Relaxed structures: Sn4GeS3Te2

In Sn4GeS3Te2, every Ge atom was replaced by Cd or Pb. Each began in the structure of Sn4GeS3Te2, and the atoms and the lattice relaxed within its symmetry.

Sn4CdS3Te2 (R3m), held on the lattice of Sn4GeS3Te2, relaxed in PBE:
{"group": "R3m", "cell": {"a": 4.226, "c": 52.677}, "sites": [["Cd", "3a", 0, 0, 0.0052], ["S", "3a", 0, 0, 0.092], ["S", "3a", 0, 0, 0.3059], ["S", "3a", 0, 0, 0.6952], ["Sn", "3a", 0, 0, 0.2021], ["Sn", "3a", 0, 0, 0.3966], ["Sn", "3a", 0, 0, 0.6115], ["Sn", "3a", 0, 0, 0.7924], ["Te", "3a", 0, 0, 0.4949], ["Te", "3a", 0, 0, 0.9042]]}
